TiNbCAl (R3m)

This crystal was built from TaNbCSi (R3m; itself made from TaNbC2 by substitution) by replacing Ta by Ti, then replacing Si by Al.

How was it computed?
PBEsol: plane-wave DFT (VASP), gave the structure
PET-MAD-S 1.6: machine-learned potential, relaxed for itself

Computing times, on virtual CPUs of a shared server
Method | k-points | One run
PBEsol (VASP) | 13×13×13 | 1.8 min on 1 CPU
MS2 (VASP) | 13×13×13 | 4.3 min on 2 CPUs
PET-MAD-S 1.6 | n/a | under 1 s on 1 CPU
One run is the wall time to compute the 4-atom cell from scratch, at fixed geometry with those k-points, plus any analysis of its bands, orbitals and charges, which differs between methods.

The density of states is a broadened average over interpolated bands, and can be 20% or more from the value at the Fermi level itself. The formation energy's elemental references include diamond-cubic C. The Fermi velocity is from interpolated bands, which at times puts it 10 to 20% too low.

Where are the atoms?
The crystal is trigonal (R3m). Its primitive cell in extended XYZ format, in Å:
4
Lattice="1.5224 2.6369 0 -1.5224 2.6369 0 0 -1.7579 6.9941" pbc="T T T"
C 0 3.516 1.694
Al 0 0 5.257
Nb 0 1.758 2.969
Ti 0 0 0.571

What is known of its stability?
At 0 K, PET-MAD-S 1.6 finds no imaginary vibration in a supercell of 64 atoms.

What does the calculation predict?
Property | Method and value
Formation energy (eV/atom) | PBEsol gives −0.635, PET-MAD-S 1.6 gives −0.708
Volume per atom (Å³) | PBEsol gives 14.04, PET-MAD-S 1.6 gives 14.23
Bulk modulus (GPa) | PET-MAD-S 1.6 gives 153
Density of states at E_F (states/eV per atom) | PBEsol gives 0.30
Mean Fermi velocity (10⁵ m/s) | PBEsol gives 3.3

It has no band gap in PBEsol, and the states at the Fermi level are mainly Ti d and Nb d.

What has been measured?
A sample of this composition has been made, with a cell that fits P63/mmc (Salama et al., 2002).